Triclinic Cu2CdSiS2TeSe from first principles

This crystal was built from Cu2CdSiS2Se2 (C2) by replacing 50% of the Se by Te in an ordered pattern.

Method
The geometry is from HSE06 (our DFT code, 420 eV cutoff). Values from r2SCAN (our DFT code) and the machine-learned potential MACE-MPA-0 follow a separate relaxation.

Computing times, on virtual CPUs of a shared AMD EPYC server
Method | k-points | One run
HSE06 (our DFT code) | 3×3×3 | 2.7 min on 1 CPU
r2SCAN (our DFT code) | 5×5×5 | 3.7 min on 1 CPU
MS2 (VASP) | 5×5×5 | not given
HLE17 (VASP) | 5×5×5 | not given
TPSSh (VASP) | 3×3×3 | not given
MACE-MPA-0 | n/a | under 1 s on 1 CPU
One run is the wall time to compute the 8-atom cell from scratch, at fixed geometry with those k-points, plus any analysis of its bands, orbitals and charges, which differs between methods. Semilocal runs correct the energies, forces and stresses of HSE06 (our DFT code) for a coarse k-mesh, and a single run's time leaves them out.

Spin-orbit coupling is left out of the properties listed below, though the crystal holds Te. The formation energy's elemental references include the S8 molecule. The HSE06 k-mesh is coarse, which can put its gap about 0.05 eV off.

Structure
data_Cu2CdSiS2TeSe
_symmetry_space_group_name_H-M 'P1'
_symmetry_Int_Tables_number 1
_cell_length_a 5.712
_cell_length_b 5.721
_cell_length_c 6.705
_cell_angle_alpha 65.94
_cell_angle_beta 65.19
_cell_angle_gamma 89.48
loop_
_atom_site_label
_atom_site_fract_x
_atom_site_fract_y
_atom_site_fract_z
Si1 0.97 0.487 0.009
S1 0.8918 0.3959 0.7586
S2 0.6479 0.5924 0.2513
Cu1 0.247 0.2972 0.4892
Cu2 0.7721 0.7171 0.4896
Te1 0.3547 0.8587 0.7261
Se1 0.0789 0.147 0.2668
Cd1 0.5079 0.0047 0.0095

Properties
Property | HSE06 | r2SCAN | MACE-MPA-0
Band gap (eV) | 1.69 | 0.97 | n/a
Formation energy (eV/atom) | −0.518 | −0.479 | −0.380
Volume per atom (Å³) | 22.26 | 21.93 | 22.72
Bulk modulus (GPa) | n/a | n/a | 57
Harmonic-mean electron mass (m_e) | n/a | 0.156 | n/a

Local-orbital LDA in the program GPAW disagrees on the band gap, giving 0.40 eV. WC in the program GPAW disagrees on the band gap, giving 0.52 eV.

Stability
At 0 K, HSE06 finds no imaginary vibration at the zone centre. Its HSE06 energy of mixing from Cu2CdSiS2Se2 and Cu2CdSiS2Te2 in the C2 structure is +6 meV/atom.